Computed properties of ZrNbGa4 (P6/mmm)

This crystal was modelled from ZrTiB4 (P6/mmm) by replacing Ti by Sc, then replacing B by Ga, then replacing Sc by Nb.

Method
The geometry is from r2SCAN (our DFT code, 500 eV cutoff) under symmetry constraints. Single-point runs followed with the hybrid HSE06 (our DFT code) and RPA@r2SCAN (VASP). Values from PBEsol (our DFT code) follow a separate relaxation.

Computing times, on virtual CPUs of a shared AMD EPYC server
Method | k-points | One run
r2SCAN (our DFT code) | 11×11×6 | 39 s on 1 CPU
r2SCAN (VASP) | 11×11×6 | not given
PBEsol (our DFT code) | 11×11×6 | 28 s on 1 CPU
r2SCAN-L (VASP) | 11×11×6 | not given
r2SCAN+SOC (our DFT code) | 11×11×6 | 84 s on 1 CPU
HSE06 (our DFT code) | 9×9×5 | 37 s on 6 CPUs
HSE12 (our DFT code) | 9×9×5 | 60 s on 6 CPUs
RPA@r2SCAN (VASP) | n/a | not given
One run is the wall time to compute the 6-atom cell from scratch, at fixed geometry with those k-points, plus any analysis of its bands, orbitals and charges, which differs between methods. The RPA's time for a cell covers about twenty starts of its program, on the primitive cell and several k-meshes, which count as one run.

A machine-learned potential finds that this structure, once disturbed, distorts and gains at least 120 meV per atom. The RPA's numerical error is about 5 meV per atom in a crystal with a clear gap and 15 in one without, or at times three times that, so it doesn't resolve smaller differences. HSE06 tends to make a metal's bands too wide and its moments too large, so a GGA is often nearer to measurement. The density of states is a broadened average over interpolated bands, and can be 20% or more from the value at the Fermi level itself.

Structure
The crystal is hexagonal (P6/mmm). Its primitive cell in extended XYZ format, in Å:
6
Lattice="4.4163 0 0 -2.2082 3.8246 0 0 0 5.9281" pbc="T T T"
Ga 0 2.55 1.568
Ga 2.208 1.275 4.36
Ga 2.208 1.275 1.568
Ga 0 2.55 4.36
Nb 0 0 2.964
Zr 0 0 0

Properties
Formation energy (eV/atom): r2SCAN gives −0.278, PBEsol gives −0.298, RPA@r2SCAN gives −0.304
Volume per atom (Å³): r2SCAN gives 16.69, PBEsol gives 16.38
Density of states at E_F (states/eV per atom): r2SCAN gives 0.90, HSE06 gives 0.78, PBEsol gives 0.89
Highest phonon at Γ (cm⁻¹): PBEsol gives 224

It has no band gap in r2SCAN. It has none in HSE06 or HSE12 either.

Stability
At 0 K, PBEsol finds it unstable against strain.